NbW3O8 (C222)

NbW3O8 was modelled from NbO2 (P42/mnm) by relaxing it anew from the anatase structure, then replacing 75% of the Nb by W in an ordered pattern.

How was it computed?
VASP relaxed the cell in LDA, with PBE PAW potentials (O, Nb_sv, W_sv), a 520 eV cutoff, Gaussian smearing of 0.1 eV.

Computing times, on virtual CPUs of a shared server
Method | k-points | One run
LDA (VASP) | 7×7×6 | 5.3 min on 1 CPU
One run is the wall time to compute the 12-atom cell from scratch, at fixed geometry with those k-points, plus any analysis of its bands, orbitals and charges, which differs between methods.

The density of states is a broadened average over interpolated bands, and can be 20% or more from the value at the Fermi level itself.

Where are the atoms?
The crystal is orthorhombic (C222). Its primitive cell in POSCAR format:
NbW3O8
1.0
-1.9747 -1.9747 -4.1153
1.9747 1.9747 -4.1153
3.9503 -3.9503 0
O W Nb
8 3 1
Direct
0.2465 0.7465 0.75
0.7426 0.2426 0.25
0.2556 0.2521 0.9975
0.7521 0.7556 0.5025
0.7535 0.2535 0.75
0.2574 0.7574 0.25
0.2479 0.2444 0.5025
0.7444 0.7479 0.9975
0 0 0.0013
0.5 0.5 0.4987
0.5 0 0.75
0 0.5 0.25

What does the calculation predict?
Property | LDA
Formation energy (eV/atom) | −2.399
Volume per atom (Å³) | 10.70
Density of states within 0.4 eV of E_F (states/eV per atom) | 0.25

It has no band gap in LDA, and the states at the Fermi level are mainly W d and O p. The machine-learned potential PET-OMat-S has no result, as it relaxes the crystal to another structure.

What is known of its stability?
Its LDA energy of mixing from NbO2 and WO2 in the I41/amd structure is −13 meV/atom.